Relaxed structures: GaAl6N7

The amount of Si in GaAl6N7 was varied, by putting it in place of one Al atom (site 4 of 6) in cells of 56 and 14 atoms. In each cell the atoms and the lattice relaxed.

GaAl6N7 (R3m), relaxed in r2SCAN (VASP):
{"group": "R3m", "cell": {"a": 3.102, "c": 53.201}, "sites": [["Al", "3a", 0, 0, 0.0004], ["Al", "3a", 0, 0, 0.1424], ["Al", "3a", 0, 0, 0.2865], ["Al", "3a", 0, 0, 0.4284], ["Al", "3a", 0, 0, 0.7144], ["Al", "3a", 0, 0, 0.8564], ["Ga", "3a", 0, 0, 0.5714], ["N", "3a", 0, 0, 0.1068], ["N", "3a", 0, 0, 0.2512], ["N", "3a", 0, 0, 0.3929], ["N", "3a", 0, 0, 0.5345], ["N", "3a", 0, 0, 0.6789], ["N", "3a", 0, 0, 0.8208], ["N", "3a", 0, 0, 0.9649]]}

Si substituting for Al (site 4 of 6) in GaAl6N7 (R3m), 4.17% Si, relaxed in r2SCAN (VASP):
{"group": "R3m", "cell": {"a": 6.198, "c": 53.098}, "sites": [["Al", "3a", 0, 0, 0.2148], ["Al", "3a", 0, 0, 0.3565], ["Al", "3a", 0, 0, 0.5004], ["Al", "3a", 0, 0, 0.7867], ["Al", "3a", 0, 0, 0.9284], ["Al", "9b", 0.0003, 0.5002, 0.7866], ["Al", "9b", 0.0028, 0.5014, 0.9285], ["Al", "9b", 0.0037, 0.5018, 0.3565], ["Al", "9b", 0.1668, 0.3335, 0.5478], ["Al", "9b", 0.1668, 0.3336, 0.8339], ["Al", "9b", 0.1681, 0.3363, 0.9753], ["Ga", "3a", 0, 0, 0.071], ["Ga", "9b", 0.1668, 0.3337, 0.4048], ["N", "3a", 0, 0, 0.0332], ["N", "3a", 0, 0, 0.1792], ["N", "3a", 0, 0, 0.3208], ["N", "3a", 0, 0, 0.4648], ["N", "3a", 0, 0, 0.609], ["N", "3a", 0, 0, 0.7513], ["N", "3a", 0, 0, 0.893], ["N", "9b", 0.0001, 0.5001, 0.1789], ["N", "9b", 0.0002, 0.5001, 0.0344], ["N", "9b", 0.001, 0.5005, 0.751], ["N", "9b", 0.0165, 0.5082, 0.3201], ["N", "9b", 0.1667, 0.3334, 0.9402], ["N", "9b", 0.1668, 0.3337, 0.7983], ["N", "9b", 0.1676, 0.3353, 0.2266], ["Si", "3a", 0, 0, 0.6424]]}

Si substituting for Al (site 4 of 6) in GaAl6N7 (R3m), 4.17% Si, relaxed in PBEsol (VASP):
{"group": "R3m", "cell": {"a": 6.208, "c": 53.174}, "sites": [["Al", "3a", 0, 0, 0.1434], ["Al", "3a", 0, 0, 0.2852], ["Al", "3a", 0, 0, 0.5717], ["Al", "3a", 0, 0, 0.7134], ["Al", "3a", 0, 0, 0.9996], ["Al", "9b", 0.0001, 0.5001, 0.2856], ["Al", "9b", 0.0003, 0.5001, 0.9995], ["Al", "9b", 0.0034, 0.5017, 0.8579], ["Al", "9b", 0.1669, 0.3337, 0.0469], ["Al", "9b", 0.1679, 0.3358, 0.9048], ["Al", "9b", 0.1684, 0.3368, 0.4767], ["Ga", "3a", 0, 0, 0.429], ["Ga", "9b", 0.0004, 0.5002, 0.4285], ["N", "3a", 0, 0, 0.0354], ["N", "3a", 0, 0, 0.179], ["N", "3a", 0, 0, 0.3208], ["N", "3a", 0, 0, 0.4666], ["N", "3a", 0, 0, 0.6071], ["N", "3a", 0, 0, 0.7489], ["N", "3a", 0, 0, 0.891], ["N", "9b", 0.0004, 0.5002, 0.0352], ["N", "9b", 0.0019, 0.5009, 0.6068], ["N", "9b", 0.1667, 0.3334, 0.7987], ["N", "9b", 0.1668, 0.3335, 0.6545], ["N", "9b", 0.1668, 0.3336, 0.2264], ["N", "9b", 0.1671, 0.3343, 0.0825], ["N", "9b", 0.1749, 0.3499, 0.5131], ["Si", "3a", 0, 0, 0.8576]]}

Si substituting for Al (site 4 of 6) in GaAl6N7 (R3m), 16.7% Si, relaxed in r2SCAN (VASP):
14
Lattice="-3.1012 0 0 1.5506 -2.6857 0 1.5506 0.8952 17.5306" pbc="T T T"
N 0 0 1.844
Al 0 -1.79 2.465
N 0 -1.79 4.349
Ga -1.551 -0.895 5.046
N -1.551 -0.895 7.016
Al 0 0 7.598
N 0 0 9.558
Si 0 -1.79 10.062
N 0 -1.79 11.821
Al 1.551 -0.895 12.464
N 1.551 -0.895 14.331
Al 0 0 14.971
N 0 0 16.853
Al 0 -1.79 17.485

Si substituting for Al (site 4 of 6) in GaAl6N7 (R3m), 16.7% Si, relaxed in PBEsol (VASP):
14
Lattice="-3.1057 0 0 1.5529 -2.6896 0 1.5529 0.8965 17.5584" pbc="T T T"
N 0 0 1.854
Al 0 -1.793 2.472
N 0 -1.793 4.365
Ga -1.553 -0.897 5.05
N -1.553 -0.897 7.019
Al 0 0 7.599
N 0 0 9.566
Si 0 -1.793 10.075
N 0 -1.793 11.835
Al 1.553 -0.897 12.487
N 1.553 -0.897 14.357
Al 0 0 14.998
N 0 0 16.885
Al 0 -1.793 17.517
